Relaxed structures: GaAl5N4P2

Hydrostatic pressure was applied to GaAl5N4P2. The atoms and the lattice relaxed at each pressure.

GaAl5N4P2 (P3m1), relaxed in PBEsol (VASP):
{"group": "P3m1", "cell": {"a": 3.332, "c": 16.593}, "sites": [["Al", "1a", 0, 0, 0.1463], ["Al", "1a", 0, 0, 0.5012], ["Al", "1c", "2/3", "1/3", 0.0021], ["Al", "1c", "2/3", "1/3", 0.3568], ["Al", "1c", "2/3", "1/3", 0.6449], ["Ga", "1a", 0, 0, 0.8541], ["N", "1a", 0, 0, 0.6157], ["N", "1a", 0, 0, 0.9728], ["N", "1c", "2/3", "1/3", 0.1166], ["N", "1c", "2/3", "1/3", 0.4718], ["P", "1a", 0, 0, 0.2895], ["P", "1c", "2/3", "1/3", 0.7883]]}

GaAl5N4P2 (P3m1), relaxed in rMS-RPBEl (VASP):
{"group": "P3m1", "cell": {"a": 3.366, "c": 16.596}, "sites": [["Al", "1a", 0, 0, 0.1472], ["Al", "1a", 0, 0, 0.5012], ["Al", "1c", "2/3", "1/3", 0.0017], ["Al", "1c", "2/3", "1/3", 0.356], ["Al", "1c", "2/3", "1/3", 0.6453], ["Ga", "1a", 0, 0, 0.8522], ["N", "1a", 0, 0, 0.6158], ["N", "1a", 0, 0, 0.9723], ["N", "1c", "2/3", "1/3", 0.1168], ["N", "1c", "2/3", "1/3", 0.4718], ["P", "1a", 0, 0, 0.2909], ["P", "1c", "2/3", "1/3", 0.7887]]}

GaAl5N4P2 (P3m1), at 1.5 GPa, relaxed in r2SCAN (VASP):
{"group": "P3m1", "cell": {"a": 3.327, "c": 16.464}, "sites": [["Al", "1a", 0, 0, 0.1473], ["Al", "1a", 0, 0, 0.5009], ["Al", "1c", "2/3", "1/3", 0.0024], ["Al", "1c", "2/3", "1/3", 0.3556], ["Al", "1c", "2/3", "1/3", 0.6453], ["Ga", "1a", 0, 0, 0.8531], ["N", "1a", 0, 0, 0.6154], ["N", "1a", 0, 0, 0.973], ["N", "1c", "2/3", "1/3", 0.1171], ["N", "1c", "2/3", "1/3", 0.4711], ["P", "1a", 0, 0, 0.2903], ["P", "1c", "2/3", "1/3", 0.7884]]}

GaAl5N4P2 (P3m1), at 1.5 GPa, relaxed in PBEsol (VASP):
{"group": "P3m1", "cell": {"a": 3.32, "c": 16.542}, "sites": [["Al", "1a", 0, 0, 0.1463], ["Al", "1a", 0, 0, 0.5012], ["Al", "1c", "2/3", "1/3", 0.0021], ["Al", "1c", "2/3", "1/3", 0.3568], ["Al", "1c", "2/3", "1/3", 0.6448], ["Ga", "1a", 0, 0, 0.8542], ["N", "1a", 0, 0, 0.6158], ["N", "1a", 0, 0, 0.9729], ["N", "1c", "2/3", "1/3", 0.1167], ["N", "1c", "2/3", "1/3", 0.4719], ["P", "1a", 0, 0, 0.2893], ["P", "1c", "2/3", "1/3", 0.788]]}

GaAl5N4P2 (P3m1), at 1.5 GPa, relaxed in rMS-RPBEl (VASP):
{"group": "P3m1", "cell": {"a": 3.353, "c": 16.542}, "sites": [["Al", "1a", 0, 0, 0.1472], ["Al", "1a", 0, 0, 0.5012], ["Al", "1c", "2/3", "1/3", 0.0017], ["Al", "1c", "2/3", "1/3", 0.3562], ["Al", "1c", "2/3", "1/3", 0.6452], ["Ga", "1a", 0, 0, 0.8523], ["N", "1a", 0, 0, 0.6159], ["N", "1a", 0, 0, 0.9724], ["N", "1c", "2/3", "1/3", 0.1169], ["N", "1c", "2/3", "1/3", 0.472], ["P", "1a", 0, 0, 0.2907], ["P", "1c", "2/3", "1/3", 0.7884]]}

GaAl5N4P2 (P3m1), at 3 GPa, relaxed in r2SCAN (VASP):
{"group": "P3m1", "cell": {"a": 3.316, "c": 16.413}, "sites": [["Al", "1a", 0, 0, 0.1473], ["Al", "1a", 0, 0, 0.5008], ["Al", "1c", "2/3", "1/3", 0.0024], ["Al", "1c", "2/3", "1/3", 0.3557], ["Al", "1c", "2/3", "1/3", 0.6452], ["Ga", "1a", 0, 0, 0.8532], ["N", "1a", 0, 0, 0.6155], ["N", "1a", 0, 0, 0.9731], ["N", "1c", "2/3", "1/3", 0.1172], ["N", "1c", "2/3", "1/3", 0.4712], ["P", "1a", 0, 0, 0.2901], ["P", "1c", "2/3", "1/3", 0.7882]]}

GaAl5N4P2 (P3m1), at 3 GPa, relaxed in PBEsol (VASP):
{"group": "P3m1", "cell": {"a": 3.308, "c": 16.49}, "sites": [["Al", "1a", 0, 0, 0.1463], ["Al", "1a", 0, 0, 0.5011], ["Al", "1c", "2/3", "1/3", 0.0021], ["Al", "1c", "2/3", "1/3", 0.3569], ["Al", "1c", "2/3", "1/3", 0.6448], ["Ga", "1a", 0, 0, 0.8542], ["N", "1a", 0, 0, 0.6159], ["N", "1a", 0, 0, 0.973], ["N", "1c", "2/3", "1/3", 0.1168], ["N", "1c", "2/3", "1/3", 0.472], ["P", "1a", 0, 0, 0.2891], ["P", "1c", "2/3", "1/3", 0.7878]]}

GaAl5N4P2 (P3m1), at 3 GPa, relaxed in rMS-RPBEl (VASP):
{"group": "P3m1", "cell": {"a": 3.341, "c": 16.485}, "sites": [["Al", "1a", 0, 0, 0.1471], ["Al", "1a", 0, 0, 0.5012], ["Al", "1c", "2/3", "1/3", 0.0016], ["Al", "1c", "2/3", "1/3", 0.3563], ["Al", "1c", "2/3", "1/3", 0.6451], ["Ga", "1a", 0, 0, 0.8523], ["N", "1a", 0, 0, 0.616], ["N", "1a", 0, 0, 0.9724], ["N", "1c", "2/3", "1/3", 0.117], ["N", "1c", "2/3", "1/3", 0.4721], ["P", "1a", 0, 0, 0.2906], ["P", "1c", "2/3", "1/3", 0.7882]]}

GaAl5N4P2 (P3m1), at 4.5 GPa, relaxed in r2SCAN (VASP):
{"group": "P3m1", "cell": {"a": 3.305, "c": 16.366}, "sites": [["Al", "1a", 0, 0, 0.1472], ["Al", "1a", 0, 0, 0.5008], ["Al", "1c", "2/3", "1/3", 0.0024], ["Al", "1c", "2/3", "1/3", 0.3557], ["Al", "1c", "2/3", "1/3", 0.6451], ["Ga", "1a", 0, 0, 0.8535], ["N", "1a", 0, 0, 0.6156], ["N", "1a", 0, 0, 0.9733], ["N", "1c", "2/3", "1/3", 0.1172], ["N", "1c", "2/3", "1/3", 0.4713], ["P", "1a", 0, 0, 0.2899], ["P", "1c", "2/3", "1/3", 0.7881]]}

GaAl5N4P2 (P3m1), at 4.5 GPa, relaxed in PBEsol (VASP):
{"group": "P3m1", "cell": {"a": 3.297, "c": 16.441}, "sites": [["Al", "1a", 0, 0, 0.1462], ["Al", "1a", 0, 0, 0.5011], ["Al", "1c", "2/3", "1/3", 0.002], ["Al", "1c", "2/3", "1/3", 0.357], ["Al", "1c", "2/3", "1/3", 0.6447], ["Ga", "1a", 0, 0, 0.8543], ["N", "1a", 0, 0, 0.6159], ["N", "1a", 0, 0, 0.9731], ["N", "1c", "2/3", "1/3", 0.1168], ["N", "1c", "2/3", "1/3", 0.4722], ["P", "1a", 0, 0, 0.2889], ["P", "1c", "2/3", "1/3", 0.7877]]}

GaAl5N4P2 (P3m1), at 4.5 GPa, relaxed in rMS-RPBEl (VASP):
{"group": "P3m1", "cell": {"a": 3.328, "c": 16.435}, "sites": [["Al", "1a", 0, 0, 0.1466], ["Al", "1a", 0, 0, 0.5005], ["Al", "1c", "2/3", "1/3", 0.002], ["Al", "1c", "2/3", "1/3", 0.3555], ["Al", "1c", "2/3", "1/3", 0.645], ["Ga", "1a", 0, 0, 0.8542], ["N", "1a", 0, 0, 0.6157], ["N", "1a", 0, 0, 0.9735], ["N", "1c", "2/3", "1/3", 0.1169], ["N", "1c", "2/3", "1/3", 0.4714], ["P", "1a", 0, 0, 0.2896], ["P", "1c", "2/3", "1/3", 0.7889]]}
